Relaxed structures: Sr2MgPd4Sb3

In Sr2MgPd4Sb3, every Mg atom was replaced by Li or Cd. Each began in the structure of Sr2MgPd4Sb3, and the atoms and the lattice relaxed within its symmetry.

Sr2LiPd4Sb3 (P-4m2), relaxed in PBEsol (VASP):
{"group": "P-4m2", "cell": {"a": 4.541, "c": 10.577}, "sites": [["Li", "1a", 0, 0, 0], ["Pd", "1c", 0.5, 0.5, 0.5], ["Pd", "1d", 0, 0, 0.5], ["Pd", "2g", 0, 0.5, 0.8758], ["Sb", "1b", 0.5, 0.5, 0], ["Sb", "2g", 0, 0.5, 0.6313], ["Sr", "2g", 0, 0.5, 0.2516]]}

Sr2CdPd4Sb3 (P-4m2), relaxed in PBEsol (VASP):
{"group": "P-4m2", "cell": {"a": 4.595, "c": 10.653}, "sites": [["Cd", "1a", 0, 0, 0], ["Pd", "1c", 0.5, 0.5, 0.5], ["Pd", "1d", 0, 0, 0.5], ["Pd", "2g", 0, 0.5, 0.87], ["Sb", "1b", 0.5, 0.5, 0], ["Sb", "2g", 0, 0.5, 0.6269], ["Sr", "2g", 0, 0.5, 0.2571]]}
